Trigonal Zr3V3C2N4 from first principles

Zr3V3C2N4 was modelled from Ti3V3C2N4 (P3m1; itself made from TiN by substitution) by replacing Ti by Zr.

Method
The geometry is from r2SCAN (500 eV cutoff) under symmetry constraints. Values from the hybrid HSE06 and PBEsol follow a separate relaxation.

Computing times, on virtual CPUs of a shared AMD EPYC server
Method | k-points | One run
r2SCAN | 13×13×3 | 80 s on 1 CPU
PBEsol | 13×13×3 | 45 s on 1 CPU
r2SCAN+SOC | 13×13×3 | 5.1 min on 2 CPUs
HSE06 | 12×12×3 | 64 s on 8 CPUs
One run is the wall time to compute the 12-atom cell from scratch, at fixed geometry with those k-points, plus any analysis of its bands, orbitals and charges, which differs between methods.

The formation energy's elemental references include diamond-cubic C. HSE06 tends to make a metal's bands too wide and its moments too large, so a GGA is often nearer to measurement. The density of states is a broadened average over interpolated bands, and can be 20% or more from the value at the Fermi level itself.

Properties
Property | r2SCAN | HSE06 | PBEsol
Formation energy (eV/atom) | −1.235 | −1.137 | −1.204
Volume per atom (Å³) | 10.55 | 10.34 | 10.31
Bulk modulus (GPa) | n/a | n/a | 280
Density of states within 0.4 eV of E_F (states/eV per atom) | 0.51 | 0.34 | 0.51

It has no band gap in r2SCAN, and the states at the Fermi level are mainly V d. It has none in HSE06 either. PBEsol+DMFT in the program w2dynamics has no result, as it moved more charge than its fixed density allows.

Stability
At 0 K, PBEsol finds an imaginary vibration in a supercell of 600 atoms, which may only come from too few k-points.

Structure
The crystal is trigonal, P3m1 (No. 156), with a = 3.119 Å, c = 15.028 Å. Its sites are C 1b (1/3, 2/3, 0.3957), 1a (0, 0, 0.7660); N 1c (2/3, 1/3, 0.0944), 1a (0, 0, 0.2429), 1c (2/3, 1/3, 0.5807), 1b (1/3, 2/3, 0.9203); Zr 1a (0, 0, 0.0064), 1a (0, 0, 0.4870), 1b (1/3, 2/3, 0.6756); V 1b (1/3, 2/3, 0.1707), 1c (2/3, 1/3, 0.3236), 1c (2/3, 1/3, 0.8367).